Tetragonal AgCd2InSe4 from first principles

The starting structure is a calculated one from the Alexandria database (agm004872442).

How was it computed?
We optimised the atoms and lattice with plane-wave r2SCAN in our DFT code, keeping the symmetry. We then ran the hybrid HSE06 (VASP) on the result. For comparison we relaxed it with PBEsol (our DFT code).

Computing times, on virtual CPUs of a shared AMD EPYC server
Method | k-points | One run
r2SCAN (our DFT code) | 5×5×5 | 85 s on 1 CPU
PBEsol (our DFT code) | 5×5×5 | 48 s on 1 CPU
rSCAN (VASP) | 5×5×5 | not given
OFR2 (VASP) | 5×5×5 | not given
HSE06 (VASP) | 3×3×3 | not given
sX-LDA (VASP) | 3×3×3 | not given
One run is the wall time to compute the 8-atom cell from scratch, at fixed geometry with those k-points, plus any analysis of its bands, orbitals and charges, which differs between methods. Semilocal runs correct the energies, forces and stresses of sX-LDA (VASP) for a coarse k-mesh, and a single run's time leaves them out.

For the thermal conductivity, force constants were fitted to randomly displaced supercells, with k-meshes of their own, for the phonons' Boltzmann equation with three-phonon, four-phonon and isotope scattering. The crystal is perfect, ordered and at its 0 K volume, and conduction and scattering by electrons are left out. With r2SCAN or PBEsol, half of about 90 measured crystals came within a fifth and nine in ten within a factor of 2, not counting the softest and most anharmonic, for which no value is given. Heat that tunnels between modes is added, by Wigner's formula. A learned potential lacks long-range dipole forces, and is typically 10 to 25% from DFT.

Where are the atoms?
data_AgCd2InSe4
_symmetry_space_group_name_H-M 'I-42m'
_symmetry_Int_Tables_number 121
_cell_length_a 6.148
_cell_length_b 6.148
_cell_length_c 12.049
_cell_angle_alpha 90
_cell_angle_beta 90
_cell_angle_gamma 90
loop_
_atom_site_label
_atom_site_fract_x
_atom_site_fract_y
_atom_site_fract_z
Se1 0.2538 0.2538 0.1231
Ag1 0 0 0
Cd1 0 0.5 0.25
In1 0 0 0.5

What does the calculation predict?
Property | r2SCAN | HSE06 | PBEsol
Band gap (eV) | 0.67 | 1.19 | 0.12
Formation energy (eV/atom) | −0.649 | n/a | −0.468
Volume per atom (Å³) | 28.47 | n/a | 27.70
Mean lattice thermal conductivity at 300 K (W/(m K)) | 2.24 | n/a | 2.83

In r2SCAN the gap is direct; the valence edge is mainly Se p; the conduction edge is mainly Cd s and Se s.

What is known of its stability?
At 0 K, r2SCAN finds no imaginary vibration at the zone centre.